Cu2GeP2Cl2 (Fmm2)

The starting structure is that of Zn2GeSe4 (I-42m), with Se replaced by equal parts of P and Cl and Zn replaced by Cu in one ordered arrangement.

Method
We optimised the atoms and lattice with plane-wave PBE in Quantum ESPRESSO, keeping the symmetry. For comparison we relaxed it with the machine-learned potential PET-OMat-S.

Computing times, on virtual CPUs of a shared server
Method | k-points | One run
PBE (Quantum ESPRESSO) | 8×8×8 | 4.4 min on 8 CPUs
TPSS (VASP) | 8×8×8 | not given
HSE06 (VASP) | 4×4×4 | not given
PET-OMat-S | n/a | under 1 s on 1 CPU
One run is the wall time to compute the 7-atom cell from scratch, at fixed geometry with those k-points, plus any analysis of its bands, orbitals and charges, which differs between methods.

A machine-learned potential finds that this structure, once disturbed, distorts and gains at least 57 meV per atom. The density of states is a broadened average over interpolated bands, and can be 20% or more from the value at the Fermi level itself. The formation energy's elemental references include orthorhombic P.

Structure
The crystal is orthorhombic (Fmm2). Its primitive cell in fractional coordinates:
a, b, c = 7.323, 7.15, 4.836 Å; α, β, γ = 72.42°, 68.56°, 39.02°
P 0.3026 0.9669 0.6974
P 0.9669 0.3026 0.0331
Cl 0.6346 0.1201 0.8799
Cl 0.1201 0.6346 0.3654
Cu 0.7332 0.7332 0.7668
Cu 0.2332 0.2332 0.2668
Ge 0.5094 0.5094 0.4906

Properties
Property | Method and value
Formation energy (eV/atom) | PBE gives −0.126, PET-OMat-S gives −0.198
Volume per atom (Å³) | PBE gives 21.19, PET-OMat-S gives 21.00
Density of states at E_F (states/eV per atom) | PBE gives 0.37

It has no band gap in PBE, and the states at the Fermi level are mainly P p and Cu d.

Stability
At 0 K, PET-OMat-S finds a vibration that is very soft or unstable.